Computed properties of TaNb4CN4 (Amm2)

The starting structure is that of NbN (P-6m2), with 1/5 of the N replaced by C and 1/5 of the Nb replaced by Ta in one ordered arrangement.

VASP relaxed the cell in r2SCAN, with PBE PAW potentials (C, N, Nb_sv, Ta_pv), a 520 eV cutoff, Gaussian smearing of 0.1 eV. A copy was also relaxed with PBE (VASP) and the machine-learned potential PET-OMAD-S.

Computing times, on virtual CPUs of a shared server
Method | k-points | One run
r2SCAN (VASP) | 10×10×10 | not given
r2SCAN (GPAW) | 10×10×10 | 61 min on 8 CPUs
PBE (VASP) | 10×10×10 | not given
PET-OMAD-S | n/a | under 1 s on 1 CPU
One run is the wall time to compute the 10-atom cell from scratch, at fixed geometry with those k-points, plus any analysis of its bands, orbitals and charges, which differs between methods.

The density of states is a broadened average over interpolated bands, and can be 20% or more from the value at the Fermi level itself. The formation energy's elemental references include diamond-cubic C. The k-mesh alone can make changes of about 3% in the density of states, so its trend here is hardly resolved.

The crystal is orthorhombic, Amm2 (No. 38), with a = 2.872 Å, b = 2.971 Å, c = 25.713 Å. Its sites are C 2a (0, 0, 0.0675); N 2a (0, 0, 0.4648), 2a (0, 0, 0.6690), 2a (0, 0, 0.2661), 2a (0, 0, 0.8660); Nb 2b (1/2, 0, 0.5334), 2b (1/2, 0, 0.1340), 2b (1/2, 0, 0.3332), 2b (1/2, 0, 0.9323); Ta 2b (1/2, 0, 0.7336).

Formation energy (eV/atom): r2SCAN gives −1.163, PBE gives −0.990, PET-OMAD-S gives −1.157
Volume per atom (Å³): r2SCAN gives 10.97, PBE gives 11.04, PET-OMAD-S gives 10.78
Bulk modulus (GPa): PET-OMAD-S gives 294
Density of states at E_F (states/eV per atom): r2SCAN gives 0.31, PBE gives 0.33

It has no band gap in r2SCAN, and the states at the Fermi level are mainly Nb d.

At 0 K, PET-OMAD-S finds no imaginary vibration in a supercell of 40 atoms.